Computed properties of La2PdPtGe4 (C2/m)

This crystal was built from LaPtGe2 (Cmcm) by making a 2 + 2 superlattice of Pt and Pd (001) planes.

How was it computed?
The geometry is from r2SCAN (VASP, 500 eV cutoff) under symmetry constraints. Values from PBEsol (VASP) and the machine-learned potential MACE-MPA-0 follow a separate relaxation.

Computing times, on virtual CPUs of a shared Intel Xeon server
Method | k-points | One run
r2SCAN (VASP) | 7×4×7 | 10 min on 16 CPUs
PBEsol (VASP) | 7×4×7 | 6.5 min on 16 CPUs
MACE-MPA-0 | n/a | under 1 s on 1 CPU
One run is the wall time to compute the 16-atom cell from scratch, at fixed geometry with those k-points, plus any analysis of its bands, orbitals and charges, which differs between methods.

The density of states is a broadened average over interpolated bands, and can be 20% or more from the value at the Fermi level itself.

Where are the atoms?
{"space_group": "C2/m (No. 12)", "abc_angstrom": [17.359, 4.407, 8.846], "angles": [90, 90.02, 90], "sites": [["Ge", "4i", 0.4637, 0, 0.3764], ["Ge", "4i", 0.5359, 0, 0.1264], ["Ge", "4i", 0.2499, 0, 0.625], ["Ge", "4i", 0.2508, 0, 0.1251], ["La", "4i", 0.1077, 0, 0.3739], ["La", "4i", 0.1082, 0, 0.876], ["Pd", "4i", 0.3217, 0, 0.3748], ["Pt", "4i", 0.6784, 0, 0.1246]]}

What does the calculation predict?
Method | Formation energy (eV/atom) | Volume per atom (Å³) | Density of states within 0.4 eV of E_F (states/eV per atom)
r2SCAN | −0.961 | 21.15 | 0.37
PBEsol | −0.931 | 20.60 | 0.39
MACE-MPA-0 | −0.899 | 21.54 | n/a

It has no band gap in r2SCAN.

What is known of its stability?
At 0 K, MACE-MPA-0 finds it unstable, with imaginary vibration at the zone centre (down to 35i cm⁻¹).